Relaxed structures: RbFeSe2

In RbFeSe2, every Se atom was replaced by S or Te. Each began in the structure of RbFeSe2, and the atoms and the lattice relaxed within its symmetry.

RbFeSe2 (C2/c), spin-polarized, relaxed in GAM (VASP):
{"group": "C2/c", "cell": {"a": 7.766, "b": 12.509, "c": 5.703, "beta": 111.82}, "sites": [["Fe", "4e", 0, 0.4982, 0.75], ["Rb", "4e", 0, 0.1435, 0.25], ["Se", "8f", 0.1892, 0.3924, 0.0988]]}

RbFeS2 (C2/c), spin-polarized, relaxed in HSE06 (our DFT code):
{"group": "C2/c", "cell": {"a": 7.385, "b": 11.926, "c": 5.593, "beta": 112.33}, "sites": [["Fe", "4e", 0, 0.4967, 0.75], ["Rb", "4e", 0, 0.1443, 0.25], ["S", "8f", 0.1861, 0.3967, 0.0991]]}

RbFeS2 (C2/c), spin-polarized, relaxed in PBEsol (our DFT code):
{"group": "C2/c", "cell": {"a": 7.122, "b": 11.519, "c": 5.194, "beta": 111.25}, "sites": [["Fe", "4e", 0, 0.4993, 0.25], ["Rb", "4e", 0, 0.1436, 0.75], ["S", "8f", 0.187, 0.3938, 0.5942]]}

RbFeS2 (C2/c), spin-polarized, relaxed in r2SCAN (our DFT code):
{"group": "C2/c", "cell": {"a": 7.252, "b": 11.812, "c": 5.464, "beta": 112.05}, "sites": [["Fe", "4e", 0, 0.4977, 0.25], ["Rb", "4e", 0, 0.1442, 0.75], ["S", "8f", 0.1878, 0.3953, 0.5978]]}

RbFeS2 (C2/c), spin-polarized, relaxed in GAM (VASP):
{"group": "C2/c", "cell": {"a": 7.407, "b": 12.002, "c": 5.434, "beta": 111.55}, "sites": [["Fe", "4e", 0, 0.4978, 0.75], ["Rb", "4e", 0, 0.1471, 0.25], ["S", "8f", 0.1843, 0.3968, 0.0964]]}

RbFeTe2 (C2/c), spin-polarized, relaxed in HSE06 (our DFT code):
{"group": "C2/c", "cell": {"a": 8.096, "b": 13.057, "c": 6.224, "beta": 113.16}, "sites": [["Fe", "4e", 0, 0.4968, 0.75], ["Rb", "4e", 0, 0.135, 0.25], ["Te", "8f", 0.1949, 0.3877, 0.1046]]}

RbFeTe2 (C2/c), spin-polarized, relaxed in PBEsol (our DFT code):
{"group": "C2/c", "cell": {"a": 7.731, "b": 12.561, "c": 5.851, "beta": 112.58}, "sites": [["Fe", "4e", 0, 0.4995, 0.75], ["Rb", "4e", 0, 0.1335, 0.25], ["Te", "8f", 0.1984, 0.3835, 0.0997]]}

RbFeTe2 (C2/c), spin-polarized, relaxed in r2SCAN (our DFT code):
{"group": "C2/c", "cell": {"a": 7.978, "b": 12.99, "c": 6.121, "beta": 113.05}, "sites": [["Fe", "4e", 0, 0.4976, 0.75], ["Rb", "4e", 0, 0.1352, 0.25], ["Te", "8f", 0.1964, 0.3868, 0.1035]]}

RbFeTe2 (C2/c), spin-polarized, relaxed in GAM (VASP):
{"group": "C2/c", "cell": {"a": 8.309, "b": 13.337, "c": 6.077, "beta": 112.12}, "sites": [["Fe", "4e", 0, 0.4981, 0.75], ["Rb", "4e", 0, 0.1388, 0.25], ["Te", "8f", 0.1929, 0.3883, 0.1015]]}

RbFeS2 (C2/c), held on the lattice of RbFeSe2, spin-polarized, relaxed in HSE06 (our DFT code):
{"group": "C2/c", "cell": {"a": 7.643, "b": 12.323, "c": 5.827, "beta": 112.61}, "sites": [["Fe", "4e", 0, 0.4968, 0.75], ["Rb", "4e", 0, 0.1437, 0.25], ["S", "8f", 0.1791, 0.4017, 0.0964]]}

RbFeS2 (C2/c), held on the lattice of RbFeSe2, spin-polarized, relaxed in PBEsol (our DFT code):
{"group": "C2/c", "cell": {"a": 7.378, "b": 11.869, "c": 5.445, "beta": 111.69}, "sites": [["Fe", "4e", 0, 0.4989, 0.75], ["Rb", "4e", 0, 0.1432, 0.25], ["S", "8f", 0.1809, 0.3979, 0.0929]]}

RbFeS2 (C2/c), held on the lattice of RbFeSe2, spin-polarized, relaxed in r2SCAN (our DFT code):
{"group": "C2/c", "cell": {"a": 7.516, "b": 12.213, "c": 5.712, "beta": 112.45}, "sites": [["Fe", "4e", 0, 0.4975, 0.75], ["Rb", "4e", 0, 0.1434, 0.25], ["S", "8f", 0.1806, 0.4001, 0.0955]]}

RbFeS2 (started in C2/c), held on the lattice of RbFeSe2, spin-polarized, relaxed in GAM (VASP):
{"group": "P2/c", "cell": {"a": 5.703, "b": 12.506, "c": 7.739, "beta": 111.31}, "sites": [["Fe", "2e", 0, 0.2477, 0.75], ["Fe", "2f", 0.5, 0.2523, 0.75], ["Rb", "2e", 0, 0.3976, 0.25], ["Rb", "2f", 0.5, 0.1024, 0.25], ["S", "4g", 0.1684, 0.1522, 0.5746], ["S", "4g", 0.3316, 0.3478, 0.9254]]}
